Crystal record: InAl4As4Sb (Imm2)

The starting structure is that of AlAs (F-43m), with 1/5 of the Al replaced by In and 1/5 of the As replaced by Sb in one ordered arrangement.

Structure relaxed by LDA in the program VASP. Also run on that structure: TPSS (VASP). Relaxed separately: the machine-learned potential MACE-MPA-0.

Computing times, on virtual CPUs of a shared server
Method | k-points | One run
LDA (VASP) | 7×7×7 | 6.1 min on 1 CPU
TPSS (VASP) | 7×7×7 | 11 min on 2 CPUs
MACE-MPA-0 | n/a | under 1 s on 1 CPU
One run is the wall time to compute the 10-atom cell from scratch, at fixed geometry with those k-points, plus any analysis of its bands, orbitals and charges, which differs between methods.

Orthorhombic, Imm2 (No. 44), with a = 4.115 Å, b = 4.116 Å, c = 29.066 Å
Al 2a (0, 0, 0.5975), 2a (0, 0, 0.2079), 2a (0, 0, 0.8021), 2a (0, 0, 0.3960)
As 2b (0, 1/2, 0.0510), 2b (0, 1/2, 0.2551), 2b (1/2, 0, 0.3490), 2b (0, 1/2, 0.4422)
In 2a (0, 0, 0.9965)
Sb 2b (1/2, 0, 0.1527)

In has 4 As at 2.59 to 2.60 Å.

Property | Method and value
Band gap (eV) | LDA gives 0.87, TPSS gives 1.09
Formation energy (eV/atom) | LDA gives −0.328, MACE-MPA-0 gives −0.350
Volume per atom (Å³) | LDA gives 24.61, MACE-MPA-0 gives 25.69
Bulk modulus (GPa) | MACE-MPA-0 gives 66
Harmonic-mean electron mass (m_e) | LDA gives 0.124
Harmonic-mean hole mass (m_e) | LDA gives 0.19

In LDA the gap is direct; the valence edge is mainly As p and Sb p; the conduction edge is mainly As s and Al s. The tight-binding model GFN1-xTB has no result, as it failed a test of convergence.

At 0 K, MACE-MPA-0 finds no imaginary vibration in a supercell of 40 atoms.